Relaxed structures: Ta3NbSe8

One point defect at a time was put into Ta3NbSe8: Se vacancy (site 4 of 4); Nb-on-Ta antisite (site 1 of 2); Ta vacancy (site 2 of 2). The perfect cell has 36 atoms. Its lattice was held, and the atoms relaxed.

A neutral Se vacancy (site 4 of 4) in Ta3NbSe8 (P-6m2), 36-atom cell, relaxed in PBE+D3(BJ) (GPAW):
{"group": "P31m", "cell": {"a": 5.932, "c": 24.469}, "sites": [["Nb", "3c", 0, 0.6197, 0.9975], ["Se", "1a", 0, 0, 0.319], ["Se", "1a", 0, 0, 0.6806], ["Se", "1a", 0, 0, 0.954], ["Se", "2b", "1/3", "2/3", 0.0696], ["Se", "2b", "1/3", "2/3", 0.3189], ["Se", "2b", "1/3", "2/3", 0.6807], ["Se", "2b", "1/3", "2/3", 0.9255], ["Se", "3c", 0, 0.3318, 0.8178], ["Se", "3c", 0, 0.3323, 0.1818], ["Se", "3c", 0, 0.3333, 0.4314], ["Se", "3c", 0, 0.3333, 0.5683], ["Ta", "3c", 0, 0.6663, 0.2506], ["Ta", "3c", 0, 0.6664, 0.7491], ["Ta", "3c", 0, 0.6665, 0.4999]]}

A neutral Nb-on-Ta antisite (site 1 of 2) in Ta3NbSe8 (P-6m2), 36-atom cell, relaxed in PBE+D3(BJ) (GPAW):
{"group": "P31m", "cell": {"a": 5.932, "c": 24.469}, "sites": [["Nb", "1a", 0, 0, 0.0001], ["Nb", "1a", 0, 0, 0.2489], ["Nb", "2b", "1/3", "2/3", 0.0002], ["Se", "3c", 0, 0.3332, 0.0685], ["Se", "3c", 0, 0.3333, 0.6824], ["Se", "3c", 0, 0.3334, 0.9317], ["Se", "3c", 0, 0.3343, 0.3176], ["Se", "3c", 0, 0.6657, 0.1802], ["Se", "3c", 0, 0.6666, 0.5685], ["Se", "3c", 0, 0.6667, 0.8197], ["Se", "3c", 0, 0.6668, 0.4313], ["Ta", "1a", 0, 0, 0.4999], ["Ta", "1a", 0, 0, 0.7511], ["Ta", "2b", "1/3", "2/3", 0.2489], ["Ta", "2b", "1/3", "2/3", 0.4998], ["Ta", "2b", "1/3", "2/3", 0.7511]]}

A neutral Ta vacancy (site 2 of 2) in Ta3NbSe8 (P-6m2), 36-atom cell, relaxed in PBE+D3(BJ) (GPAW):
{"group": "P-62m", "cell": {"a": 5.932, "c": 24.469}, "sites": [["Nb", "1a", 0, 0, 0], ["Nb", "2c", "1/3", "2/3", 0], ["Se", "6i", 0, 0.3333, 0.0685], ["Se", "6i", 0, 0.3352, 0.3209], ["Se", "6i", 0, 0.6675, 0.1833], ["Se", "6i", 0, 0.6701, 0.4338], ["Ta", "2d", "1/3", "2/3", 0.5], ["Ta", "2e", 0, 0, 0.2525], ["Ta", "4h", "1/3", "2/3", 0.2518]]}
